Relaxed structures: BaPdS2

The outermost plane of Ba on both faces of a (110) film of BaPdS2 was replaced by Ca, Sr or Pb. The film has 16 atoms in its cell. They relaxed, at the in-plane lattice that an earlier step gave it.

A (110) film of BaPdS2, about 11 Å thick, relaxed in PBEsol (VASP):
16
Lattice="5.5892 0 0 0 6.2869 0 0 0 22.6042" pbc="T T F"
S 4.192 2.498 6.598
Ba 4.192 5.565 6.847
S 1.397 4.372 7.58
Pd 0.007 2.645 8.438
Pd 2.788 2.645 8.438
S 4.192 0.977 9.324
S 1.397 2.7 10.354
Ba 1.397 5.806 10.454
Ba 4.192 2.284 12.151
S 4.192 5.391 12.25
S 1.397 0.827 13.28
Pd 2.802 5.445 14.166
Pd 5.582 5.445 14.166
S 4.192 3.719 15.024
Ba 1.397 2.526 15.757
S 1.397 5.592 16.006

A (110) film of BaPdS2, about 11 Å thick, relaxed in r2SCAN (VASP):
16
Lattice="5.5892 0 0 0 6.2869 0 0 0 22.6042" pbc="T T F"
S 4.192 2.531 6.487
Ba 4.192 5.622 6.706
S 1.397 4.419 7.496
Pd 0.007 2.664 8.355
Pd 2.788 2.664 8.355
S 4.192 0.976 9.26
S 1.397 2.721 10.298
Ba 1.397 5.825 10.421
Ba 4.192 2.265 12.184
S 4.192 5.369 12.306
S 1.397 0.828 13.345
Pd 2.801 5.427 14.249
Pd 5.583 5.427 14.249
S 4.192 3.672 15.108
Ba 1.397 2.469 15.898
S 1.397 5.56 16.117

A (110) film of BaPdS2, about 11 Å thick, with Ca for the outermost Ba, relaxed in PBEsol (VASP):
16
Lattice="5.5892 0 0 0 6.2869 0 0 0 22.462" pbc="T T F"
S 4.192 2.632 6.582
Ca 4.192 5.304 7.169
S 1.397 4.485 7.597
Pd 0.009 2.702 8.407
Pd 2.786 2.702 8.407
S 4.192 0.952 9.149
S 1.397 2.689 10.336
Ba 1.397 5.807 10.465
Ba 4.192 2.283 11.997
S 4.192 5.401 12.126
S 1.397 0.852 13.313
Pd 2.803 5.389 14.055
Pd 5.581 5.389 14.055
S 4.192 3.606 14.865
Ca 1.397 2.787 15.293
S 1.397 5.459 15.88

A (110) film of BaPdS2, about 11 Å thick, with Ca for the outermost Ba, relaxed in r2SCAN (VASP):
16
Lattice="5.5892 0 0 0 6.2869 0 0 0 22.462" pbc="T T F"
S 4.192 2.628 6.472
Ca 4.192 5.361 7.03
S 1.397 4.529 7.496
Pd 0.01 2.705 8.315
Pd 2.784 2.705 8.315
S 4.192 0.945 9.093
S 1.397 2.71 10.275
Ba 1.397 5.823 10.421
Ba 4.192 2.267 12.041
S 4.192 5.381 12.187
S 1.397 0.859 13.369
Pd 2.805 5.386 14.147
Pd 5.579 5.386 14.147
S 4.192 3.562 14.966
Ca 1.397 2.73 15.432
S 1.397 5.463 15.99

A (110) film of BaPdS2, about 11 Å thick, with Sr for the outermost Ba, relaxed in PBEsol (VASP):
16
Lattice="5.5892 0 0 0 6.2869 0 0 0 22.462" pbc="T T F"
S 4.192 2.498 6.548
Sr 4.192 5.449 6.959
S 1.397 4.415 7.531
Pd 0.009 2.654 8.38
Pd 2.786 2.654 8.38
S 4.192 0.964 9.223
S 1.397 2.7 10.302
Ba 1.397 5.807 10.408
Ba 4.192 2.284 12.054
S 4.192 5.39 12.16
S 1.397 0.84 13.239
Pd 2.803 5.436 14.082
Pd 5.581 5.436 14.082
S 4.192 3.675 14.931
Sr 1.397 2.641 15.503
S 1.397 5.593 15.914

A (110) film of BaPdS2, about 11 Å thick, with Sr for the outermost Ba, relaxed in r2SCAN (VASP):
16
Lattice="5.5892 0 0 0 6.2869 0 0 0 22.462" pbc="T T F"
S 4.192 2.509 6.436
Sr 4.192 5.51 6.826
S 1.397 4.461 7.437
Pd 0.009 2.664 8.29
Pd 2.785 2.664 8.29
S 4.192 0.961 9.163
S 1.397 2.72 10.241
Ba 1.397 5.824 10.371
Ba 4.192 2.267 12.091
S 4.192 5.37 12.221
S 1.397 0.843 13.299
Pd 2.804 5.427 14.172
Pd 5.58 5.427 14.172
S 4.192 3.63 15.025
Sr 1.397 2.58 15.636
S 1.397 5.582 16.026

A (110) film of BaPdS2, about 11 Å thick, with Pb for the outermost Ba, relaxed in PBEsol (VASP):
16
Lattice="5.5892 0 0 0 6.2869 0 0 0 22.462" pbc="T T F"
S 4.192 2.631 6.616
Pb 4.192 5.356 6.996
S 1.397 4.437 7.517
Pd 0.009 2.719 8.434
Pd 2.786 2.719 8.434
S 4.192 0.974 9.22
S 1.397 2.73 10.349
Ba 1.397 5.834 10.367
Ba 4.192 2.257 12.095
S 4.192 5.361 12.113
S 1.397 0.83 13.242
Pd 2.803 5.372 14.028
Pd 5.58 5.372 14.028
S 4.192 3.653 14.945
Pb 1.397 2.734 15.466
S 1.397 5.46 15.846

A (110) film of BaPdS2, about 11 Å thick, with Pb for the outermost Ba, relaxed in r2SCAN (VASP):
16
Lattice="5.5892 0 0 0 6.2869 0 0 0 22.462" pbc="T T F"
S 4.192 2.73 6.518
Pb 4.192 5.49 6.819
S 1.397 4.518 7.466
Pd 0.01 2.74 8.345
Pd 2.784 2.74 8.345
S 4.192 0.955 9.112
S 1.397 2.726 10.296
Ba 1.397 5.836 10.363
Ba 4.192 2.254 12.099
S 4.192 5.364 12.166
S 1.397 0.848 13.35
Pd 2.805 5.35 14.117
Pd 5.579 5.35 14.117
S 4.192 3.572 14.996
Pb 1.397 2.601 15.643
S 1.397 5.361 15.944
